Relaxed structures: InGa3Se4

Sheets with different numbers of (100) layers were taken from layered InGa3Se4, stacked as in the bulk. Indices refer to the conventional cell of the ordered crystal (Cm). On the hexagonal axes of the simpler crystal in which Ga and In aren't told apart, (100) is of the type {0001}. Each sheet stands free in vacuum, and its atoms and in-plane lattice relaxed.

A sheet of InGa3Se4 (Cm), 1 layer, relaxed in PBE+D3(BJ) (VASP):
8
Lattice="3.8306 0 0 0 6.6426 0 0 0 18.0576" pbc="T T F"
Se 1.915 1.144 6.477
Se 0 4.387 6.596
Ga 0 0.018 7.604
Ga 1.915 3.292 7.787
In 0 0.045 10.2
Ga 1.915 3.279 10.264
Se 0 4.347 11.424
Se 1.915 1.201 11.582

A sheet of InGa3Se4 (Cm), 2 layers, relaxed in PBE+D3(BJ) (VASP):
16
Lattice="3.832 0 0 0 6.6459 0 0 0 26.1115" pbc="T T F"
Se 1.916 1.147 6.471
Se 0 4.387 6.588
Ga 0 0.017 7.592
Ga 1.916 3.296 7.782
In 0 0.039 10.185
Ga 1.916 3.286 10.259
Se 0 4.353 11.418
Se 1.916 1.196 11.558
Se 0 2.276 14.562
Se 1.916 5.521 14.647
Ga 1.916 1.142 15.672
Ga 0 4.434 15.847
In 1.916 1.169 18.265
Ga 0 4.42 18.324
Se 1.916 5.479 19.493
Se 0 2.337 19.636
